Relaxed structures: Cd2ZnS2Se

One point defect at a time was put into Cd2ZnS2Se: Zn vacancy (site 2 of 2); Se vacancy (site 1 of 2); Cd vacancy (site 3 of 4). The perfect cell has 24 atoms. Its lattice was held, and the atoms relaxed.

Cd2ZnS2Se (Cm), relaxed in r2SCAN:
{"group": "Cm", "cell": {"a": 21.366, "b": 4.076, "c": 7.125, "beta": 109.28}, "sites": [["Cd", "2a", 0.1608, 0, 0.4997], ["Cd", "2a", 0.1696, 0.5, 0.9993], ["Cd", "2a", 0.3354, 0, 0.0042], ["Cd", "2a", 0.4974, 0.5, 0.0074], ["S", "2a", 0.0332, 0, 0.3852], ["S", "2a", 0.2108, 0, 0.8731], ["S", "2a", 0.3727, 0.5, 0.8555], ["S", "2a", 0.3773, 0, 0.3895], ["Se", "2a", 0.04, 0.5, 0.854], ["Se", "2a", 0.2177, 0.5, 0.3859], ["Zn", "2a", 0.341, 0.5, 0.5069], ["Zn", "2a", 0.4942, 0, 0.4893]]}

Cd2ZnS2Se (Cm), relaxed in PBEsol:
{"group": "Cm", "cell": {"a": 21.195, "b": 4.044, "c": 7.066, "beta": 109.3}, "sites": [["Cd", "2a", 0.1607, 0, 0.4998], ["Cd", "2a", 0.1696, 0.5, 0.9994], ["Cd", "2a", 0.3353, 0, 0.0038], ["Cd", "2a", 0.4974, 0.5, 0.008], ["S", "2a", 0.0335, 0, 0.3854], ["S", "2a", 0.2107, 0, 0.8734], ["S", "2a", 0.3727, 0.5, 0.8561], ["S", "2a", 0.3772, 0, 0.3886], ["Se", "2a", 0.04, 0.5, 0.8543], ["Se", "2a", 0.2176, 0.5, 0.3863], ["Zn", "2a", 0.3411, 0.5, 0.5064], ["Zn", "2a", 0.4942, 0, 0.4885]]}

Cd2ZnS2Se (Cm), relaxed in r2SCAN+D3(BJ):
{"group": "Cm", "cell": {"a": 21.256, "b": 4.052, "c": 7.089, "beta": 109.26}, "sites": [["Cd", "2a", 0.0026, 0, 0.9924], ["Cd", "2a", 0.1644, 0.5, 0.9951], ["Cd", "2a", 0.3303, 0, 0.0003], ["Cd", "2a", 0.3395, 0.5, 0.5008], ["S", "2a", 0.1227, 0.5, 0.6103], ["S", "2a", 0.1273, 0, 0.1447], ["S", "2a", 0.2891, 0.5, 0.1273], ["S", "2a", 0.4669, 0.5, 0.6148], ["Se", "2a", 0.2822, 0, 0.6137], ["Se", "2a", 0.4599, 0, 0.1463], ["Zn", "2a", 0.0059, 0.5, 0.5109], ["Zn", "2a", 0.159, 0, 0.4934]]}

A neutral Zn vacancy (site 2 of 2) in Cd2ZnS2Se (Cm), 24-atom cell, relaxed in r2SCAN:
23
Lattice="0 8.1522 0 2.363 4.0761 -6.7219 -10.6828 2.0381 -0.0174" pbc="T T T"
Cd -8.135 6.111 -6.732
S -2.428 8.172 -5.894
S -2.419 12.208 -5.89
S -5.89 10.195 -5.752
S -5.882 6.12 -5.699
Se 1.171 6.11 -5.737
Se 1.164 10.192 -5.745
Cd -2.231 4.129 -3.353
Cd -2.291 8.091 -3.355
Zn -6.182 10.197 -3.386
Zn -9.388 4.039 -3.278
Zn -9.372 8.181 -3.274
Se -3.832 6.093 -2.692
S -7.19 3.993 -2.611
S 0.218 4.075 -2.582
S 0.146 8.148 -2.564
S -7.177 8.248 -2.598
Se -3.741 10.203 -2.631
Cd -7.182 4.025 -0.084
Cd -3.606 6.113 -0.112
Cd -7.175 8.213 -0.072
Cd -3.63 2.039 -0.02
Cd -10.556 6.112 -0.049

A neutral Zn vacancy (site 2 of 2) in Cd2ZnS2Se (Cm), 24-atom cell, relaxed in PBEsol:
23
Lattice="0 8.0888 0 2.3452 4.0444 -6.6652 -10.5977 2.0222 -0.0157" pbc="T T T"
Cd -8.055 6.061 -6.67
S -2.408 8.109 -5.845
S -2.4 12.112 -5.844
Se 1.167 6.06 -5.69
S -5.834 10.118 -5.705
Se 1.152 10.114 -5.701
S -5.829 6.073 -5.614
Cd -2.219 4.112 -3.324
Cd -2.271 8.012 -3.321
Zn -6.137 10.119 -3.35
Zn -9.314 4.008 -3.241
Zn -9.293 8.116 -3.236
Se -3.847 6.046 -2.694
S -7.118 3.983 -2.588
S 0.208 4.045 -2.562
S -7.1 8.161 -2.578
Se -3.705 10.123 -2.617
S 0.145 8.081 -2.537
Cd -7.13 3.984 -0.082
Cd -3.579 6.065 -0.127
Cd -7.124 8.163 -0.073
Cd -3.601 2.023 -0.023
Cd -10.467 6.065 -0.047

A neutral Se vacancy (site 1 of 2) in Cd2ZnS2Se (Cm), 24-atom cell, relaxed in r2SCAN:
23
Lattice="0 8.1522 0 2.363 4.0761 -6.7219 -10.6828 2.0381 -0.0174" pbc="T T T"
Cd -4.669 8.197 -6.689
Cd -4.678 12.18 -6.672
S -2.31 8.235 -5.85
Se 1.175 10.205 -5.77
S -2.316 12.151 -5.85
S -5.849 6.116 -5.703
Se 1.181 6.101 -5.739
S -5.935 10.184 -5.745
Zn -6.585 6.103 -3.532
Zn -5.967 10.196 -3.404
Zn 1.159 2.024 -3.303
Zn -9.426 8.172 -3.294
Cd -2.404 4.517 -3.218
Cd -2.432 7.7 -3.207
Se -3.613 10.196 -2.663
S -7.184 4.058 -2.602
S 0.176 4.1 -2.591
S 0.165 8.132 -2.582
S -7.127 8.16 -2.584
Cd -3.467 6.123 -0.454
Cd -10.608 6.109 -0.071
Cd -10.549 10.196 -0.068
Cd -3.656 2.039 -0.036

A neutral Se vacancy (site 1 of 2) in Cd2ZnS2Se (Cm), 24-atom cell, relaxed in PBEsol:
23
Lattice="0 8.0888 0 2.3452 4.0444 -6.6652 -10.5977 2.0222 -0.0157" pbc="T T T"
Cd -4.628 8.135 -6.63
Cd -4.637 12.084 -6.614
S -2.285 8.177 -5.799
S -2.292 12.049 -5.797
S -5.799 6.068 -5.667
Se 1.165 6.054 -5.693
S -5.888 10.105 -5.701
Se 1.158 10.125 -5.723
Zn -6.521 6.056 -3.5
Zn -5.926 10.116 -3.37
Zn 1.15 2.01 -3.268
Zn -9.35 8.107 -3.26
Cd -2.38 4.477 -3.189
Cd -2.403 7.65 -3.18
S -7.129 4.021 -2.573
S 0.167 4.07 -2.568
S -7.069 8.101 -2.555
S 0.156 8.068 -2.556
Se -3.578 10.117 -2.643
Cd -3.436 6.075 -0.473
Cd -10.465 2.027 -0.061
Cd -10.526 6.062 -0.067
Cd -3.637 2.022 -0.035

A neutral Cd vacancy (site 3 of 4) in Cd2ZnS2Se (Cm), 24-atom cell, relaxed in r2SCAN:
23
Lattice="0 8.1522 0 2.363 4.0761 -6.7219 -10.6828 2.0381 -0.0174" pbc="T T T"
Cd -8.271 14.168 -6.737
Cd -1.347 6.119 -6.649
S -2.337 8.296 -5.948
S -2.29 12.072 -5.948
S -5.904 6.095 -5.772
S -5.959 10.203 -5.778
Se 0.917 10.198 -5.774
Se 1.168 6.113 -5.749
Zn -9.427 4.081 -3.364
Cd -2.293 4.13 -3.446
Zn -6.005 6.108 -3.4
Cd -2.291 8.103 -3.442
Zn -6.086 10.193 -3.419
Zn -9.414 8.155 -3.292
S -7.155 4.081 -2.648
S 0.173 4.089 -2.576
S -7.13 8.146 -2.633
S 0.177 8.146 -2.567
Se -3.728 10.195 -2.586
Se -3.727 6.114 -2.433
Cd -7.081 4.09 -0.026
Cd -10.674 6.211 -0.041
Cd -7.029 8.127 -0.019

A neutral Cd vacancy (site 3 of 4) in Cd2ZnS2Se (Cm), 24-atom cell, relaxed in PBEsol:
23
Lattice="0 8.0888 0 2.3452 4.0444 -6.6652 -10.5977 2.0222 -0.0157" pbc="T T T"
Cd -8.2 14.046 -6.678
Cd -1.344 6.071 -6.583
S -2.302 8.254 -5.909
S -2.251 11.955 -5.909
S -5.85 6.046 -5.722
Se 1.163 6.066 -5.708
S -5.908 10.125 -5.735
Se 0.871 10.121 -5.743
Cd -2.283 4.113 -3.426
Zn -5.947 6.06 -3.361
Cd -2.282 8.024 -3.42
Zn -6.035 10.115 -3.386
Zn -9.359 4.049 -3.341
Zn -9.342 8.092 -3.261
S -7.099 4.05 -2.622
S 0.162 4.058 -2.559
S -7.069 8.082 -2.604
Se -3.69 10.116 -2.562
S 0.167 8.082 -2.548
Se -3.692 6.066 -2.364
Cd -7.019 4.056 -0.023
Cd 0.009 4.153 -0.025
Cd -6.963 8.066 -0.014

A neutral Cd vacancy (site 3 of 4) in Cd2ZnS2Se (Cm), 24-atom cell, relaxed in r2SCAN+D3(BJ):
23
Lattice="0 8.1037 0 2.3503 4.0518 -6.6883 -10.6278 2.0259 -0.0183" pbc="T T T"
Cd -8.224 14.073 -6.7
Cd -1.343 6.082 -6.612
S -2.315 8.266 -5.926
S -2.26 11.978 -5.926
S -5.933 10.144 -5.753
Se 0.875 10.141 -5.755
S -5.864 6.056 -5.739
Se 1.164 6.076 -5.722
Zn -9.388 4.057 -3.354
Cd -2.285 4.113 -3.432
Zn -5.967 6.071 -3.376
Cd -2.282 8.048 -3.427
Zn -6.057 10.133 -3.402
Zn -9.365 8.107 -3.276
S -7.123 4.058 -2.64
S 0.17 4.066 -2.565
S -7.091 8.097 -2.621
S 0.176 8.098 -2.553
Se -3.711 10.134 -2.574
Se -3.706 6.077 -2.389
Cd -7.042 4.068 -0.033
Cd 0.002 4.16 -0.024
Cd -6.981 8.075 -0.021
